Crystal record: TbMn4Sb12 (Im-3)

The starting structure is that of SmOs4Sb12 (Im-3), with Sm replaced by Tb, and Os replaced by Mn.

Method
VASP relaxed the atoms and the lattice in PBE, with PBE PAW potentials (Mn_pv, Sb, Tb_3), a 520 eV cutoff, Gaussian smearing of 0.1 eV and 4×4×4 k-points along the computed cell's own vectors. The spins are collinear and spin–orbit coupling is left out, so no moment has an orbital part. An atom's moment is the part within a sphere round it, so the atoms' moments needn't add up to the cell's. In a test, such moments on V to Ni lay typically 0.2 to 0.4 μB from measured ordered moments. In a test, a search of spin orders like the one below ended with antiparallel spins for three in four known antiferromagnets, and with parallel ones for seven in eight ferromagnets.

Computing times, on virtual CPUs of a shared Intel Xeon server
Method | k-points | Work | Runs | Total CPU time
PBE (VASP) | 4×4×4 | 1 cell of 17 atoms, relaxed | 4 | 89 min
A total includes any relaxation, mostly from another method's geometry, and further runs for band edges, spin states, other properties or references, whose cells and meshes can differ.

The 4f electrons of Tb are frozen in the core, as in Tb³⁺, so no computed moment includes theirs. By Hund's rules the free ion has 9 μB, from spin and orbit together, and a crystal's field can lower that. The PBE formation energy is against the pure elements, each relaxed by the same method, and has no fitted corrections. In a test on known compounds, such values lay typically 0.05 eV per atom from measured enthalpies, and over 0.18 in one case of ten. It doesn't show whether the crystal is stable against other compounds.

Structure
The crystal is cubic (Im-3). Its 17-atom cell in extended XYZ format, in Å:
17
Lattice="-4.6564 4.6564 4.6564 4.6564 -4.6564 4.6564 4.6564 4.6564 -4.6564" pbc="T T T"
Mn 2.328 2.328 -2.328
Mn -2.328 2.328 2.328
Mn 2.328 -2.328 2.328
Mn 2.328 2.328 2.328
Sb 3.173 4.656 -1.564
Sb 1.484 0 6.221
Sb 3.173 4.656 1.564
Sb 1.484 0 3.092
Sb 4.656 -1.564 3.173
Sb 0 6.221 1.484
Sb 4.656 1.564 3.173
Sb 0 3.092 1.484
Sb -1.564 3.173 4.656
Sb 6.221 1.484 0
Sb 1.564 3.173 4.656
Sb 3.092 1.484 0
Tb 0 0 0

Spin moments in μB, without the 4f electrons of Tb, in the same order of atoms:
PBE: 1.73 1.73 1.73 1.73 −0.07 −0.07 −0.07 −0.07 −0.07 −0.07 −0.07 −0.07 −0.07 −0.07 −0.07 −0.07 −0.25

Results
Property | Method and value
Net spin moment of the 17-atom cell, without the 4f electrons of Tb | PBE gives 5.31 μB
Formation energy | PBE gives −0.094 eV/atom
Volume | PBE gives 23.75 Å³ per atom

In PBE the state given has parallel spins, and no gap or one of under 0.1 eV. Its spins started with sizes of 4 μB on Mn. The crystal was first relaxed from a start with parallel spins, and two other patterns of signs were then tried at that geometry. The first state is the one given. The nearest other had antiparallel spins that don't cancel, with a net moment of 3.23 μB for this cell, and lay 13 meV per atom of Mn above it. An order that wasn't tried may lie lower. The relaxation kept the symmetry of the atoms and their starting spins. Any distortions of under 0.02 Å were then averaged out.